Hg2Ga2S3Se (Cm)

Hg2Ga2S3Se was derived from In2Ga2S3Se (Cm; itself made from GaS by substitution) by replacing In by Hg.

Method
The geometry is from r2SCAN+rVV10 (our DFT code, 500 eV cutoff) under symmetry constraints. Values from rVV10 (our DFT code) follow a separate relaxation.

Computing times, on virtual CPUs of a shared AMD EPYC server
Method | k-points | One run
r2SCAN+rVV10 (our DFT code) | 10×6×10 | 2.7 min on 2 CPUs
rVV10 (our DFT code) | 10×6×10 | 3 min on 1 CPU
r2SCAN (our DFT code) | 10×6×10 | 3.3 min on 1 CPU
MS-B86bl (VASP) | 10×6×10 | not given
HSE06 (our DFT code) | 6×3×6 | 1.7 min on 4 CPUs
HSE12s (our DFT code) | 6×3×6 | 62 s on 4 CPUs
One run is the wall time to compute the 8-atom cell from scratch, at fixed geometry with those k-points, plus any analysis of its bands, orbitals and charges, which differs between methods.

The cell's proportions changed by 38% as it relaxed. The formation energy's elemental references include the S8 molecule. The density of states is a broadened average over interpolated bands, and can be 20% or more from the value at the Fermi level itself.

Structure
The crystal is monoclinic (Cm). Its primitive cell in POSCAR format:
Hg2Ga2S3Se
1.0
-3.8131 0 0
0 -6.7494 -1.1026
1.9066 2.3121 7.7921
S Ga Se Hg
3 2 1 2
Direct
0.3496 0.0083 0.6993
0.8414 0.5305 0.6827
0.6583 0.9734 0.3166
0.8987 0.8948 0.7973
0.5988 0.6113 0.1976
0.1564 0.4924 0.3127
0.4243 0.4355 0.8486
0.0726 0.0539 0.1451

Properties
Method | Formation energy (eV/atom) | Volume per atom (Å³) | Density of states at E_F (states/eV per atom) | Highest phonon at Γ (cm⁻¹)
r2SCAN+rVV10 | −0.349 | 23.85 | 0.37 | 349
rVV10 | −0.294 | 24.98 | 0.44 | 318

It has no band gap in r2SCAN+rVV10.

Stability
At 0 K, r2SCAN+rVV10 finds no imaginary vibration at the zone centre.